Relaxed structures: MoSi3C4

In MoSi3C4, a fraction x of the Mo atoms was replaced by W. Every composition used one cell of 16 atoms with 2 of these sites, and the atoms and the lattice relaxed.

MoWSi6C8 (Amm2), relaxed in PBEsol (VASP):
{"group": "Amm2", "cell": {"a": 6.332, "b": 6.331, "c": 8.896}, "sites": [["C", "4c", 0.238, 0, 0.9953], ["C", "4c", 0.261, 0, 0.4955], ["C", "4d", 0, 0.2388, 0.2542], ["C", "4e", 0.5, 0.2384, 0.7551], ["Mo", "2b", 0.5, 0, 0.1253], ["Si", "2a", 0, 0, 0.124], ["Si", "2b", 0.5, 0, 0.626], ["Si", "8f", 0.2506, 0.2486, 0.875], ["W", "2a", 0, 0, 0.6247]]}

MoWSi6C8 (Amm2), relaxed in GAM (VASP) (doubtful: the cells may be in different spin or electronic states, so their differences needn't come from the stated change):
{"group": "Amm2", "cell": {"a": 6.319, "b": 6.32, "c": 8.923}, "sites": [["C", "4c", 0.2365, 0, 0.9946], ["C", "4c", 0.2614, 0, 0.4953], ["C", "4d", 0, 0.2382, 0.2541], ["C", "4e", 0.5, 0.237, 0.7559], ["Mo", "2b", 0.5, 0, 0.1255], ["Si", "2a", 0, 0, 0.1235], ["Si", "2b", 0.5, 0, 0.6266], ["Si", "8f", 0.2504, 0.248, 0.875], ["W", "2a", 0, 0, 0.6246]]}
